Crystal record: Ir2GeSi (Pmn21)

Ir2GeSi was derived from Pd2GeSi (Pmn21; itself made from PtSi by substitution) by replacing Pd by Ir.

PBEsol: plane-wave DFT (GPAW), gave the structure
PET-OMat-S: machine-learned potential, relaxed for itself
RPBE: plane-wave DFT (VASP), relaxed for itself

Computing times, on virtual CPUs of a shared server
Method | k-points | One run
PBEsol (GPAW) | 11×7×7 | 94 s on 6 CPUs
RPBE (VASP) | 11×7×7 | not given
SCAN (VASP) | 11×7×7 | not given
PET-OMat-S | n/a | under 1 s on 1 CPU
One run is the wall time to compute the 8-atom cell from scratch, at fixed geometry with those k-points, plus any analysis of its bands, orbitals and charges, which differs between methods.

The density of states is a broadened average over interpolated bands, and can be 20% or more from the value at the Fermi level itself.

{"space_group": "Pmn21 (No. 31)", "abc_angstrom": [3.4, 5.562, 6.239], "angles": [90, 90, 90], "sites": [["Si", "2a", 0, 0.436, 0.0717], ["Ge", "2a", 0, 0.9359, 0.4299], ["Ir", "2a", 0, 0.7475, 0.7956], ["Ir", "2a", 0, 0.2613, 0.7028]]}

At 0 K, PET-OMat-S finds no imaginary vibration in a supercell of 64 atoms.

Property | PBEsol | PET-OMat-S | RPBE
Formation energy (eV/atom) | −0.513 | −0.494 | n/a
Volume per atom (Å³) | 14.75 | 15.30 | 15.47
Bulk modulus (GPa) | n/a | 190 | n/a
Density of states at E_F (states/eV per atom) | 0.51 | n/a | 0.55

It has no band gap in PBEsol, and the states at the Fermi level are mainly Ir d.